Relaxed structures: Pd3Ag2Al

In Pd3Ag2Al, one Al atom in 6 was replaced by Cd, Tl or Pb. All runs used one cell of 36 atoms, in which the atoms and the lattice relaxed.

Pd3Ag2Al (C2/m), relaxed in r2SCAN:
{"group": "C2/m", "cell": {"a": 4.181, "b": 12.515, "c": 7.066, "beta": 90.07}, "sites": [["Ag", "2b", 0, 0.5, 0], ["Ag", "2d", 0, 0.5, 0.5], ["Ag", "4g", 0, 0.1666, 0], ["Al", "4h", 0, 0.1603, 0.5], ["Pd", "4i", 0.0002, 0, 0.7364], ["Pd", "8j", 0.0004, 0.326, 0.7211]]}

Pd3Ag2Al (C2/m), relaxed in PBEsol:
{"group": "C2/m", "cell": {"a": 4.134, "b": 12.379, "c": 7.051, "beta": 90.05}, "sites": [["Ag", "2b", 0, 0.5, 0], ["Ag", "2d", 0, 0.5, 0.5], ["Ag", "4g", 0, 0.1669, 0], ["Al", "4h", 0, 0.1595, 0.5], ["Pd", "4i", 0.0002, 0, 0.739], ["Pd", "8j", 0.0003, 0.3267, 0.7235]]}

Cd substituting for Al in Pd3Ag2Al (C2/m), 1 in 6, relaxed in r2SCAN:
36
Lattice="4.2321 0 -6.9867 -6.3395 -6.3337 0.0053 -6.3395 6.3337 0.0053" pbc="T T T"
Ag -6.309 0.019 -6.96
Ag -0.022 2.103 -6.934
Ag -2.117 4.19 -6.942
Pd -0.017 -0.133 -5.225
Pd -4.129 -4.105 -5.105
Pd -6.332 -2.137 -5.069
Pd -8.451 0.003 -5.133
Pd -4.204 0.005 -5.099
Pd -2.209 2.204 -5.054
Pd -2.098 -2.184 -5.043
Pd -6.339 2.217 -5.028
Pd -4.242 4.13 -5.025
Al -8.451 -2.04 -3.485
Al -4.222 -2.04 -3.487
Al 0.003 -2.03 -3.492
Ag -6.337 0.019 -3.486
Ag -2.077 0.018 -3.461
Ag 2.082 0.018 -3.522
Al -8.44 2.042 -3.507
Al -4.234 2.042 -3.466
Cd 0.003 1.987 -3.492
Pd -2.092 -2.204 -1.952
Pd -4.125 -4.13 -1.924
Pd -6.341 -2.137 -1.904
Pd -8.47 0.005 -1.873
Pd -6.334 2.217 -1.944
Pd -2.205 2.228 -1.872
Pd -4.235 4.149 -1.935
Pd 0.023 -0.133 -1.758
Pd -4.222 0.003 -1.839
Ag -6.311 -4.231 -0.044
Ag -8.453 -2.066 0.007
Ag -4.217 -2.144 -0.036
Ag -6.365 0.019 -0.013
Ag -2.113 -0.001 0.002
Ag -8.453 2.098 0.007

Cd substituting for Al in Pd3Ag2Al (C2/m), 1 in 6, relaxed in PBEsol:
36
Lattice="4.1678 0 -7.0152 -6.2436 -6.2436 0.005 -6.2436 6.2436 0.005" pbc="T T T"
Ag -6.219 0.018 -6.997
Ag -0.022 2.078 -6.976
Ag -2.089 4.133 -6.989
Pd -0.01 -0.104 -5.249
Pd -8.322 -0.003 -5.176
Pd -4.148 0.006 -5.15
Pd -4.081 -4.067 -5.147
Pd -6.241 -2.101 -5.122
Pd -2.071 -2.149 -5.076
Pd -6.241 2.172 -5.059
Pd -2.163 2.164 -5.102
Pd -4.17 4.08 -5.056
Al -8.313 -2.006 -3.495
Al -4.169 -2.006 -3.507
Al 0.003 -1.987 -3.506
Ag -6.241 0.006 -3.501
Ag -2.057 0.018 -3.485
Ag 2.062 0.018 -3.527
Al -8.32 1.997 -3.52
Al -4.162 1.997 -3.481
Cd 0.003 1.977 -3.506
Pd -2.068 -2.164 -1.951
Pd -4.075 -4.08 -1.905
Pd -6.24 -2.101 -1.88
Pd -8.334 0.006 -1.851
Pd -6.241 2.172 -1.942
Pd -2.157 2.177 -1.86
Pd -4.168 4.095 -1.931
Pd 0.016 -0.104 -1.763
Pd -4.16 -0.003 -1.826
Ag -6.216 -4.166 -0.031
Ag -4.149 -2.111 -0.018
Ag -8.325 -2.047 0.007
Ag -6.263 0.018 -0.005
Ag -2.081 -0.011 0.002
Ag -8.325 2.079 0.007

Cd substituting for Al in Pd3Ag2Al (C2/m), 1 in 6, relaxed in HSE06:
36
Lattice="4.2737 0 -6.9228 -6.4034 -6.3956 0.0043 -6.4034 6.3956 0.0043" pbc="T T T"
Ag -6.373 0.022 -6.899
Ag -0.025 2.118 -6.861
Ag -2.14 4.229 -6.871
Pd -0.018 -0.154 -5.166
Pd -8.537 0.003 -5.074
Pd -4.16 -4.131 -5.04
Pd -6.396 -2.16 -5.004
Pd -2.117 -2.216 -4.984
Pd -4.246 0.006 -5.037
Pd -2.244 2.241 -4.979
Pd -6.405 2.252 -4.969
Pd -4.289 4.159 -4.961
Al -8.534 -2.05 -3.454
Al -4.268 -2.05 -3.458
Al 0.002 -2.043 -3.46
Ag -6.401 0.027 -3.456
Ag 2.1 0.019 -3.492
Cd 0.002 1.993 -3.46
Al -8.52 2.051 -3.48
Ag -2.096 0.019 -3.428
Al -4.282 2.051 -3.431
Pd -2.109 -2.236 -1.955
Pd -4.154 -4.154 -1.937
Pd -6.406 -2.16 -1.907
Pd -8.556 0.006 -1.874
Pd -6.397 2.252 -1.943
Pd -2.239 2.265 -1.876
Pd -4.282 4.18 -1.932
Pd 0.023 -0.154 -1.754
Pd -4.265 0.003 -1.838
Ag -6.373 -4.278 -0.055
Ag -4.258 -2.166 -0.045
Ag -8.538 -2.08 0.006
Ag -6.429 0.022 -0.012
Ag -2.134 0 0.001
Ag -8.538 2.115 0.006

Tl substituting for Al in Pd3Ag2Al (C2/m), 1 in 6, relaxed in r2SCAN:
36
Lattice="4.2337 0 -7.0247 -6.3421 -6.3338 0.0051 -6.3421 6.3338 0.0051" pbc="T T T"
Ag -2.126 0.019 -7.017
Ag -0.023 2.101 -6.975
Ag -2.121 4.193 -6.98
Pd -0.007 -0.148 -5.236
Pd -8.446 0.007 -5.174
Pd -4.117 -4.107 -5.131
Pd -2.092 -2.192 -5.081
Pd -6.335 -2.123 -5.108
Pd -4.223 0.012 -5.149
Pd -6.34 2.207 -5.068
Pd -2.225 2.214 -5.077
Pd -4.249 4.128 -5.056
Al 0.003 -2.06 -3.511
Al -8.483 -2.003 -3.499
Al -4.196 -2.003 -3.512
Ag -6.339 0.019 -3.506
Ag -2.113 -0.001 -3.491
Ag 2.119 -0.001 -3.531
Al -8.427 2.038 -3.527
Al -4.252 2.038 -3.485
Tl 0.003 1.988 -3.511
Pd -2.087 -2.206 -1.96
Pd -4.111 -4.12 -1.939
Pd -6.344 -2.123 -1.903
Pd -8.456 0.012 -1.862
Pd -6.338 2.207 -1.944
Pd -2.219 2.227 -1.885
Pd -4.245 4.141 -1.936
Pd 0.013 -0.148 -1.785
Pd -4.233 0.007 -1.837
Ag -6.313 -4.233 -0.041
Ag -8.456 -2.072 0.007
Ag -4.215 -2.141 -0.036
Ag -10.553 0.019 0.006
Ag -2.114 -0.002 0.002
Ag -8.456 2.106 0.007

Tl substituting for Al in Pd3Ag2Al (C2/m), 1 in 6, relaxed in PBEsol:
36
Lattice="4.1741 0 -7.0326 -6.2566 -6.2476 0.0028 -6.2566 6.2476 0.0028" pbc="T T T"
Ag -2.098 0.018 -7.024
Ag -0.025 2.077 -6.992
Ag -2.097 4.136 -7.004
Pd -0.006 -0.122 -5.252
Pd -4.076 -4.07 -5.16
Pd -8.332 0.002 -5.205
Pd -4.171 0.011 -5.182
Pd -2.07 -2.157 -5.102
Pd -6.254 -2.089 -5.144
Pd -6.255 2.166 -5.088
Pd -2.184 2.171 -5.111
Pd -4.188 4.08 -5.078
Al -8.362 -1.971 -3.505
Al -4.148 -1.971 -3.52
Al 0.002 -2.014 -3.515
Ag -6.255 0.011 -3.513
Ag -2.092 -0.001 -3.5
Ag 2.095 -0.001 -3.53
Al -8.323 1.997 -3.533
Al -4.187 1.997 -3.492
Tl 0.002 1.976 -3.515
Pd -4.07 -4.076 -1.917
Pd -2.066 -2.168 -1.95
Pd -6.256 -2.089 -1.881
Pd -6.255 2.166 -1.937
Pd -2.177 2.178 -1.868
Pd -4.184 4.091 -1.926
Pd 0.009 -0.122 -1.779
Pd -8.339 0.011 -1.843
Pd -4.178 0.002 -1.82
Ag -6.229 -4.17 -0.036
Ag -8.342 -2.052 0.004
Ag -4.156 -2.111 -0.024
Ag -10.413 0.018 -0.001
Ag -2.086 -0.01 0.001
Ag -8.342 2.085 0.004

Tl substituting for Al in Pd3Ag2Al (C2/m), 1 in 6, relaxed in HSE06:
36
Lattice="4.2853 0 -6.9311 -6.4158 -6.4095 0.0072 -6.4158 6.4095 0.0072" pbc="T T T"
Ag -0.023 2.121 -6.874
Ag -2.145 4.242 -6.878
Pd -0.009 -0.163 -5.153
Pd -8.543 0.006 -5.085
Pd -4.267 0.013 -5.057
Pd -4.158 -4.14 -5.039
Pd -6.406 -2.156 -5.013
Pd -2.112 -2.228 -4.994
Pd -6.413 2.248 -4.98
Pd -2.257 2.255 -4.976
Pd -4.302 4.165 -4.966
Al 0.004 -2.075 -3.463
Al -4.248 -2.019 -3.464
Ag -6.412 0.027 -3.456
Ag 2.137 0.001 -3.489
Tl 0.004 1.999 -3.463
Al -8.52 2.051 -3.481
Al -8.576 -2.019 -3.448
Ag -2.129 0.001 -3.438
Al -4.303 2.051 -3.431
Pd -2.106 -2.245 -1.953
Pd -4.15 -4.155 -1.944
Pd -6.418 -2.156 -1.899
Pd -8.557 0.013 -1.855
Pd -6.41 2.248 -1.932
Pd -2.25 2.27 -1.88
Pd -4.296 4.181 -1.925
Pd 0.017 -0.163 -1.773
Pd -4.281 0.006 -1.827
Ag -6.385 -4.288 -0.045
Ag -4.263 -2.168 -0.042
Ag -8.554 -2.089 0.01
Ag -10.673 0.022 0.012
Ag -6.436 0.022 0.007
Ag -2.139 -0.001 0.002
Ag -8.554 2.126 0.01

Pb substituting for Al in Pd3Ag2Al (C2/m), 1 in 6, relaxed in r2SCAN:
36
Lattice="4.233 0 -7.0258 -6.3482 -6.3427 0.0008 -6.3482 6.3427 0.0008" pbc="T T T"
Ag -2.13 0.019 -7.013
Ag -0.026 2.104 -6.986
Ag -2.13 4.201 -6.988
Pd -0.006 -0.147 -5.227
Pd -8.452 0.009 -5.188
Pd -4.238 0.015 -5.166
Pd -4.124 -4.114 -5.13
Pd -2.092 -2.2 -5.088
Pd -6.345 -2.125 -5.118
Pd -6.348 2.204 -5.08
Pd -2.229 2.222 -5.077
Pd -4.26 4.132 -5.064
Al 0 -2.077 -3.513
Al -8.508 -1.988 -3.504
Al -4.188 -1.988 -3.52
Ag -6.348 0.018 -3.512
Ag -2.136 -0.012 -3.499
Al -8.43 2.039 -3.533
Al -4.266 2.039 -3.491
Pb 0 1.998 -3.513
Ag -4.211 6.331 -3.525
Pd -2.087 -2.21 -1.961
Pd -4.118 -4.121 -1.947
Pd -6.35 -2.125 -1.906
Pd -8.457 0.015 -1.858
Pd -6.347 2.204 -1.943
Pd -2.223 2.228 -1.895
Pd -4.255 4.142 -1.937
Pd 0.007 -0.147 -1.798
Pd -4.244 0.009 -1.835
Ag -6.321 -4.239 -0.039
Ag -8.464 -2.08 0.001
Ag -4.217 -2.142 -0.036
Ag -10.566 0.019 -0.011
Ag -2.116 -0.001 0
Ag -8.464 2.113 0.001

Pb substituting for Al in Pd3Ag2Al (C2/m), 1 in 6, relaxed in PBEsol:
36
Lattice="4.1705 0 -7.0433 -6.2573 -6.2514 -0.0009 -6.2573 6.2514 -0.0009" pbc="T T T"
Ag -2.099 0.017 -7.029
Ag -0.027 2.079 -7.008
Ag -2.102 4.14 -7.02
Pd -0.004 -0.122 -5.25
Pd -4.078 -4.074 -5.164
Pd -6.258 -2.089 -5.157
Pd -8.331 0.005 -5.227
Pd -4.182 0.014 -5.206
Pd -2.068 -2.163 -5.116
Pd -6.257 2.162 -5.108
Pd -2.187 2.176 -5.117
Pd -4.193 4.082 -5.093
Al -8.381 -1.951 -3.514
Al -4.135 -1.951 -3.531
Al -0.001 -2.031 -3.522
Ag -10.403 -0.012 -3.533
Ag -6.258 0.011 -3.523
Ag -2.113 -0.012 -3.513
Al -8.316 1.995 -3.543
Al -4.2 1.995 -3.502
Pb -0.001 1.982 -3.522
Pd -2.066 -2.17 -1.952
Pd -4.072 -4.075 -1.928
Pd -6.257 -2.089 -1.888
Pd -6.258 2.162 -1.937
Pd -2.18 2.178 -1.881
Pd -4.19 4.089 -1.929
Pd 0.003 -0.122 -1.794
Pd -8.334 0.014 -1.84
Pd -4.184 0.005 -1.819
Ag -6.231 -4.173 -0.036
Ag -8.343 -2.06 -0.001
Ag -4.157 -2.111 -0.025
Ag -10.417 0.017 -0.016
Ag -2.086 -0.009 0
Ag -8.343 2.091 -0.001

Pb substituting for Al in Pd3Ag2Al (C2/m), 1 in 6, relaxed in HSE06:
36
Lattice="4.2778 0 -6.9557 -6.4116 -6.4023 0.003 -6.4116 6.4023 0.003" pbc="T T T"
Ag -2.15 0.019 -6.943
Ag -0.024 2.121 -6.912
Ag -2.149 4.242 -6.912
Pd -0.006 -0.154 -5.16
Pd -4.165 -4.138 -5.053
Pd -8.536 0.008 -5.115
Pd -4.276 0.014 -5.092
Pd -6.407 -2.156 -5.041
Pd -2.11 -2.231 -5.016
Pd -6.412 2.238 -5.007
Pd -2.251 2.256 -4.996
Pd -4.305 4.159 -4.99
Al 0.002 -2.085 -3.477
Al -8.587 -2.001 -3.465
Al -4.233 -2.001 -3.483
Ag -6.41 0.022 -3.474
Ag -2.149 -0.009 -3.459
Al -8.514 2.045 -3.498
Pb 0.002 2.005 -3.477
Ag -4.26 6.394 -3.491
Al -4.306 2.045 -3.45
Pd -4.157 -4.146 -1.955
Pd -2.103 -2.244 -1.961
Pd -6.413 -2.156 -1.907
Pd -8.543 0.014 -1.855
Pd -6.408 2.238 -1.941
Pd -2.244 2.264 -1.898
Pd -4.298 4.171 -1.934
Pd 0.01 -0.154 -1.793
Pd -4.284 0.008 -1.833
Ag -6.385 -4.282 -0.039
Ag -4.259 -2.16 -0.038
Ag -8.549 -2.093 0.004
Ag -10.67 0.019 -0.004
Ag -2.137 -0.001 0.001
Ag -8.549 2.129 0.004
